Relaxed structures: Au3AgIn

One point defect at a time was put into Au3AgIn: Ag vacancy; Au vacancy (next to 3 Ag, 6 Au and 2 In); In-on-Au antisite (next to 3 Ag, 6 Au and 2 In). The perfect cell has 30 atoms. Its lattice was held, and the atoms relaxed.

A neutral Ag vacancy in Au3AgIn (P3m1), 30-atom cell, relaxed in LDA (VASP):
{"group": "P31m", "cell": {"a": 7.753, "c": 11.113}, "sites": [["Ag", "1a", 0, 0, 0.6859], ["Ag", "2b", "1/3", "2/3", 0.1621], ["Ag", "2b", "1/3", "2/3", 0.6633], ["Au", "1a", 0, 0, 0.4253], ["Au", "1a", 0, 0, 0.9374], ["Au", "2b", "1/3", "2/3", 0.4083], ["Au", "2b", "1/3", "2/3", 0.9085], ["Au", "3c", 0, 0.3093, 0.0843], ["Au", "3c", 0, 0.325, 0.5826], ["Au", "3c", 0, 0.6492, 0.0123], ["Au", "3c", 0, 0.659, 0.5058], ["In", "3c", 0, 0.3245, 0.3223], ["In", "3c", 0, 0.3271, 0.8246]]}

A neutral Au vacancy (next to 3 Ag, 6 Au and 2 In) in Au3AgIn (P3m1), 30-atom cell, relaxed in LDA (VASP):
{"group": "P31m", "cell": {"a": 7.753, "c": 11.113}, "sites": [["Ag", "3c", 0, 0.6518, 0.6695], ["Ag", "3c", 0, 0.6886, 0.1682], ["Au", "1a", 0, 0, 0.6251], ["Au", "2b", "1/3", "2/3", 0.0633], ["Au", "2b", "1/3", "2/3", 0.5611], ["Au", "3c", 0, 0.2964, 0.026], ["Au", "3c", 0, 0.313, 0.5145], ["Au", "3c", 0, 0.643, 0.9186], ["Au", "3c", 0, 0.6542, 0.4128], ["In", "1a", 0, 0, 0.3256], ["In", "1a", 0, 0, 0.869], ["In", "2b", "1/3", "2/3", 0.3045], ["In", "2b", "1/3", "2/3", 0.8064]]}

A neutral In-on-Au antisite (next to 3 Ag, 6 Au and 2 In) in Au3AgIn (P3m1), 30-atom cell, relaxed in LDA (VASP):
{"group": "P31m", "cell": {"a": 7.753, "c": 11.113}, "sites": [["Ag", "3c", 0, 0.6439, 0.1677], ["Ag", "3c", 0, 0.6523, 0.6678], ["Au", "1a", 0, 0, 0.6204], ["Au", "2b", "1/3", "2/3", 0.0604], ["Au", "2b", "1/3", "2/3", 0.563], ["Au", "3c", 0, 0.309, 0.012], ["Au", "3c", 0, 0.314, 0.5127], ["Au", "3c", 0, 0.6448, 0.4137], ["Au", "3c", 0, 0.6468, 0.9134], ["In", "1a", 0, 0, 0.1252], ["In", "1a", 0, 0, 0.3712], ["In", "1a", 0, 0, 0.8526], ["In", "2b", "1/3", "2/3", 0.3054], ["In", "2b", "1/3", "2/3", 0.8055]]}
